Tetragonal NbWGe from first principles

NbWGe was built from ZrTaGe (P4/nmm) by replacing Ta by W, then replacing Zr by Nb.

Method
r2SCAN: meta-GGA DFT (VASP), gave the structure
PET-OMat-S: machine-learned potential, relaxed for itself
mBEEF: meta-GGA DFT (VASP), relaxed for itself
revTPSS: meta-GGA DFT (VASP), relaxed for itself

Computing times, on virtual CPUs of a shared AMD EPYC server
Method | k-points | One run
r2SCAN (VASP) | 9×9×5 | not given
r2SCAN (GPAW) | 9×9×5 | 2.7 min on 4 CPUs
mBEEF (VASP) | 9×9×5 | not given
revTPSS (VASP) | 9×9×5 | not given
PET-OMat-S | n/a | under 1 s on 1 CPU
PBEsol+DMFT (w2dynamics) | 12×12×6 | not given
One run is the wall time to compute the 6-atom cell from scratch, at fixed geometry with those k-points, plus any analysis of its bands, orbitals and charges, which differs between methods. DMFT's k-points and times are for primitive cells, which can have fewer atoms, and one run covers its bands and all the iterations of its loop.

A machine-learned potential finds that this structure, once disturbed, distorts and gains at least 56 meV per atom. mBEEF is a meta-GGA that was fitted to molecules, solids and adsorption together. The density of states is a broadened average over interpolated bands, and can be 20% or more from the value at the Fermi level itself.

Properties
Property | Method and value
Formation energy (eV/atom) | r2SCAN gives −0.162, PET-OMat-S gives −0.131, mBEEF gives −0.176, revTPSS gives −0.230
Volume per atom (Å³) | r2SCAN gives 16.51, PET-OMat-S gives 16.82, mBEEF gives 16.10, revTPSS gives 16.27
Density of states at E_F (states/eV per atom) | r2SCAN gives 0.65, mBEEF gives 0.63, revTPSS gives 0.67

It has no band gap in r2SCAN, and the states at the Fermi level are mainly Nb d and W d. Dynamical mean-field theory (PBEsol+DMFT in w2dynamics; U = 3 eV and J = 0.48 eV on Nb d) describes the paramagnet at 600 K. Such results depend on U and J. The paramagnet is a Fermi liquid. It has a mass enhancement of 1.1 and no large unscreened d moment.

Stability
At 0 K, PET-OMat-S finds it unstable against strain.

Structure
The crystal is tetragonal (P4/nmm). Its primitive cell in extended XYZ format, in Å:
6
Lattice="3.7452 0 0 0 3.7452 0 0 0 7.0617" pbc="T T T"
Ge 1.873 0 5.084
Ge 0 1.873 1.977
Nb 1.873 0 2.42
Nb 0 1.873 4.642
W 0 0 0
W 1.873 1.873 0